Relaxed structures: Zr2AlN3

Films of Zr2AlN3 with (001) faces were cut to different thicknesses. Each has the bulk's composition, and bare surfaces. Indices refer to the conventional cell of the ordered crystal (I4/mmm). The in-plane lattice was held at the bulk's, and all atoms relaxed.

The (001) surface of Zr2AlN3 (I4/mmm), 6.7 Å film, relaxed in PBEsol (Quantum ESPRESSO):
6
Lattice="3.1338 0 0 0 3.1338 0 0 0 17.4375" pbc="T T F"
Zr 1.567 1.567 6.606
N 0 0 6.698
Al 0 0 8.719
N 1.567 1.567 8.719
N 0 0 10.739
Zr 1.567 1.567 10.831

The (001) surface of Zr2AlN3 (I4/mmm), 13.3 Å film, relaxed in PBEsol (Quantum ESPRESSO):
12
Lattice="3.1338 0 0 0 3.1338 0 0 0 24.0916" pbc="T T F"
Zr 1.567 1.567 6.636
N 0 0 6.666
Al 0 0 8.746
N 1.567 1.567 8.706
N 0 0 10.68
Zr 1.567 1.567 10.99
Zr 0 0 13.101
N 1.567 1.567 13.412
Al 1.567 1.567 15.346
N 0 0 15.386
N 1.567 1.567 17.425
Zr 0 0 17.456

The (001) surface of Zr2AlN3 (I4/mmm), 20.0 Å film, relaxed in PBEsol (Quantum ESPRESSO):
18
Lattice="3.1338 0 0 0 3.1338 0 0 0 30.7458" pbc="T T F"
Zr 1.567 1.567 6.628
N 0 0 6.668
Al 0 0 8.744
N 1.567 1.567 8.707
N 0 0 10.701
Zr 1.567 1.567 10.98
Zr 0 0 13.15
N 1.567 1.567 13.371
N 0 0 15.373
Al 1.567 1.567 15.373
N 1.567 1.567 17.375
Zr 0 0 17.596
Zr 1.567 1.567 19.766
N 0 0 20.044
Al 0 0 22.002
N 1.567 1.567 22.038
N 0 0 24.078
Zr 1.567 1.567 24.118
